Computed properties of Mg2Cu4S3Te3 (P3m1)

Mg2Cu4S3Te3 was modelled from Mg2Zn4S3Te3 (P3m1; itself made from ZnS by substitution) by replacing Zn by Cu.

We optimised the atoms and lattice with plane-wave PBEsol in VASP, keeping the symmetry. For comparison we relaxed it with the machine-learned potential PET-OMat-S.

Computing times, on virtual CPUs of a shared server
Method | k-points | One run
PBEsol (VASP) | 9×9×2 | 3.7 min on 4 CPUs
PET-OMat-S | n/a | under 1 s on 1 CPU
One run is the wall time to compute the 12-atom cell from scratch, at fixed geometry with those k-points, plus any analysis of its bands, orbitals and charges, which differs between methods.

The density of states is a broadened average over interpolated bands, and can be 20% or more from the value at the Fermi level itself. The formation energy's elemental references include the S8 molecule.

data_Mg2Cu4S3Te3
_symmetry_space_group_name_H-M 'P3m1'
_symmetry_Int_Tables_number 156
_cell_length_a 3.892
_cell_length_b 3.892
_cell_length_c 20.463
_cell_angle_alpha 90
_cell_angle_beta 90
_cell_angle_gamma 120
loop_
_atom_site_label
_atom_site_fract_x
_atom_site_fract_y
_atom_site_fract_z
Mg1 0.3333 0.6667 0.8185
Mg2 0.3333 0.6667 0.1628
S1 0.6667 0.3333 0.4663
S2 0.6667 0.3333 0.7777
S3 0 0 0.123
Cu1 0.6667 0.3333 0.3589
Cu2 0.6667 0.3333 0.6695
Cu3 0 0 0.4874
Cu4 0 0 0.014
Te1 0.3333 0.6667 0.9569
Te2 0.3333 0.6667 0.3023
Te3 0 0 0.6129

Method | Formation energy (eV/atom) | Volume per atom (Å³) | Bulk modulus (GPa) | Density of states within 0.4 eV of E_F (states/eV per atom)
PBEsol | −0.436 | 22.37 | n/a | 0.53
PET-OMat-S | −0.467 | 23.25 | 55 | n/a

It has no band gap in PBEsol, and the states at the Fermi level are mainly Cu d and Te p.

At 0 K, PET-OMat-S finds no imaginary vibration in a supercell of 48 atoms.